MgHfH3 (Cmcm)

This crystal was derived from MgZrH3 (Cmcm; itself made from ZrCoH3 by substitution) by replacing Zr by Hf.

How was it computed?
Structure relaxed by PBEsol in the program VASP.

Computing times, on virtual CPUs of a shared server
Method | k-points | One run
PBEsol (VASP) | 10×10×6 | 4.1 min on 2 CPUs
SCAN (VASP) | 10×10×6 | 7.2 min on 8 CPUs
One run is the wall time to compute the 10-atom cell from scratch, at fixed geometry with those k-points, plus any analysis of its bands, orbitals and charges, which differs between methods.

A machine-learned potential finds that this structure, once disturbed, distorts and gains at least 90 meV per atom. The density of states is a broadened average over interpolated bands, and can be 20% or more from the value at the Fermi level itself. A review of the runs doubts the density of states from PBEsol (VASP) and SCAN (VASP), as the k-mesh, or the interpolation on it, may be too coarse.

What does the calculation predict?
Method | Formation energy (eV/atom) | Volume per atom (Å³) | Density of states at E_F (states/eV per atom)
PBEsol | −0.240 | 10.01 | 0.24

It has no band gap in PBEsol, and the states at the Fermi level are mainly Hf d. The machine-learned potential SevenNet-l3i5 has no result, as it relaxes the parent to another structure.

Where are the atoms?
The crystal is orthorhombic (Cmcm). Its primitive cell in JSON:
{"lattice_angstrom": [[1.5859, -6.1527, 0.0], [1.5859, 6.1527, 0.0], [0.0, 0.0, 5.1318]], "species": ["H", "H", "H", "H", "H", "H", "Mg", "Mg", "Hf", "Hf"], "fractional": [[0.466, 0.534, 0.75], [0.1868, 0.8132, 0.4869], [0.1868, 0.8132, 0.0131], [0.8132, 0.1868, 0.9869], [0.8132, 0.1868, 0.5131], [0.534, 0.466, 0.25], [0.0595, 0.9405, 0.75], [0.9405, 0.0595, 0.25], [0.6892, 0.3108, 0.25], [0.3108, 0.6892, 0.75]]}